Relaxed structures: Ga7AlN5As3

In Ga7AlN5As3, one Ga atom in 14 (next to 1 N) was replaced by In, Sn or Pb. All runs used one cell of 32 atoms, in which the atoms and the lattice relaxed.

Ga7AlN5As3 (P3m1), relaxed in r2SCAN (VASP):
{"group": "P3m1", "cell": {"a": 6.983, "c": 5.711}, "sites": [["Al", "1a", 0, 0, 0.9818], ["As", "3d", 0.0098, 0.5049, 0.6311], ["Ga", "1c", "2/3", "1/3", 0.4671], ["Ga", "3d", 0.1446, 0.2891, 0.4659], ["Ga", "3d", 0.5011, 0.0022, 0.0481], ["N", "1a", 0, 0, 0.6265], ["N", "1c", "2/3", "1/3", 0.1293], ["N", "3d", 0.1546, 0.3092, 0.1199]]}

In substituting for Ga (next to 1 N) in Ga7AlN5As3 (P3m1), 1 in 14, relaxed in r2SCAN (VASP):
32
Lattice="7.0167 0.0113 -0.0098 -3.4986 6.0823 0.0098 -0.0161 0.0093 11.4995" pbc="T T T"
Al -3.477 6.07 0.091
As 1.435 3.234 1.987
As -1.684 3.085 2.07
As 0.004 6.009 2.07
N -3.482 6.073 2.164
Ga -0.035 1.735 3.086
In 3.333 2.138 3.051
Ga -1.957 5.192 3.076
Ga 1.998 5.256 3.086
N 0.012 1.876 5.061
N -1.861 5.137 5.057
N 1.899 5.145 5.061
N 3.511 2.035 5.152
Ga 3.516 0.014 5.505
Ga 1.767 3.042 5.546
Ga 5.264 3.042 5.505
Al -3.485 6.074 5.858
As -1.695 3.074 7.893
As 1.687 3.088 7.917
As 0.008 6.024 7.893
N -3.491 6.078 7.889
Ga -0.006 1.743 8.812
Ga 3.513 2.034 8.774
Ga -1.976 5.203 8.823
Ga 2.006 5.227 8.812
N 3.525 2.027 10.72
N 0.006 1.86 10.787
N -1.872 5.143 10.799
N 1.91 5.159 10.787
Ga 1.79 3.029 11.147
Ga 3.521 0.016 11.171
Ga 5.265 3.036 11.171

In substituting for Ga (next to 1 N) in Ga7AlN5As3 (P3m1), 1 in 14, relaxed in PBEsol (VASP):
32
Lattice="6.9711 0.0253 -0.0354 -3.4637 6.0497 0.0354 -0.058 0.0335 11.4949" pbc="T T T"
Al -3.407 6.017 0.134
As 1.156 3.382 1.868
As 3.49 0.047 2.081
As 5.212 3.029 2.081
N -3.422 6.026 2.191
In 3.063 2.281 3.018
Ga -0.043 1.695 3.116
Ga -1.905 5.15 3.09
Ga 2.017 5.264 3.116
N 0.001 1.878 5.078
N 3.443 2.062 5.104
N -1.846 5.115 5.067
N 1.882 5.134 5.078
Ga 3.47 0.045 5.435
Ga 5.203 3.047 5.435
Ga 1.728 3.052 5.567
Al -3.458 6.047 5.896
As -1.692 3.073 7.865
As 1.651 3.097 7.941
N -3.464 6.05 7.926
As 0 6.004 7.865
Ga -0.031 1.73 8.83
Ga 3.495 2.032 8.779
Ga 1.994 5.237 8.83
Ga -1.957 5.18 8.859
N 3.521 2.017 10.717
N -0.002 1.851 10.794
N -1.836 5.11 10.828
N 1.903 5.151 10.794
Ga 1.805 3.008 11.121
Ga -1.719 3.009 11.2
Ga 0.041 6.059 11.2

Sn substituting for Ga (next to 1 N) in Ga7AlN5As3 (P3m1), 1 in 14, relaxed in r2SCAN (VASP):
{"group": "P3m1", "cell": {"a": 7.069, "c": 11.451}, "sites": [["Al", "1b", "1/3", "2/3", 0.0069], ["Al", "1b", "1/3", "2/3", 0.5107], ["As", "3d", 0.3439, 0.1719, 0.6879], ["As", "3d", 0.3664, 0.1832, 0.1798], ["Ga", "1a", 0, 0, 0.7648], ["Ga", "3d", 0.046, 0.523, 0.7667], ["Ga", "3d", 0.0482, 0.5241, 0.2709], ["Ga", "3d", 0.3307, 0.1653, 0.9693], ["Ga", "3d", 0.3337, 0.1668, 0.4797], ["N", "1a", 0, 0, 0.4406], ["N", "1a", 0, 0, 0.9352], ["N", "1b", "1/3", "2/3", 0.1887], ["N", "1b", "1/3", "2/3", 0.6867], ["N", "3d", 0.0259, 0.513, 0.4421], ["N", "3d", 0.0273, 0.5136, 0.9394], ["Sn", "1a", 0, 0, 0.2589]]}

Sn substituting for Ga (next to 1 N) in Ga7AlN5As3 (P3m1), 1 in 14, relaxed in PBEsol (VASP):
{"group": "P3m1", "cell": {"a": 7.053, "c": 11.432}, "sites": [["Al", "1b", "1/3", "2/3", 0.0081], ["Al", "1b", "1/3", "2/3", 0.5118], ["As", "3d", 0.3455, 0.1727, 0.6873], ["As", "3d", 0.3705, 0.1852, 0.1792], ["Ga", "1a", 0, 0, 0.7643], ["Ga", "3d", 0.047, 0.5235, 0.7677], ["Ga", "3d", 0.0497, 0.5249, 0.2722], ["Ga", "3d", 0.3306, 0.1653, 0.9682], ["Ga", "3d", 0.3332, 0.1666, 0.4784], ["N", "1a", 0, 0, 0.4398], ["N", "1a", 0, 0, 0.9351], ["N", "1b", "1/3", "2/3", 0.1893], ["N", "1b", "1/3", "2/3", 0.6876], ["N", "3d", 0.0252, 0.5126, 0.4428], ["N", "3d", 0.0265, 0.5132, 0.9399], ["Sn", "1a", 0, 0, 0.2568]]}

Pb substituting for Ga (next to 1 N) in Ga7AlN5As3 (P3m1), 1 in 14, relaxed in r2SCAN (VASP):
{"group": "P3m1", "cell": {"a": 7.088, "c": 11.466}, "sites": [["Al", "1b", "1/3", "2/3", 0.0064], ["Al", "1b", "1/3", "2/3", 0.511], ["As", "3d", 0.3438, 0.1719, 0.6887], ["As", "3d", 0.3806, 0.1903, 0.1779], ["Ga", "1a", 0, 0, 0.7655], ["Ga", "3d", 0.0463, 0.5231, 0.7666], ["Ga", "3d", 0.0499, 0.5249, 0.2717], ["Ga", "3d", 0.3313, 0.1656, 0.9691], ["Ga", "3d", 0.3313, 0.1657, 0.4807], ["N", "1a", 0, 0, 0.4455], ["N", "1a", 0, 0, 0.9361], ["N", "1b", "1/3", "2/3", 0.1888], ["N", "1b", "1/3", "2/3", 0.6866], ["N", "3d", 0.0263, 0.5132, 0.4425], ["N", "3d", 0.0281, 0.5141, 0.9387], ["Pb", "1a", 0, 0, 0.2524]]}
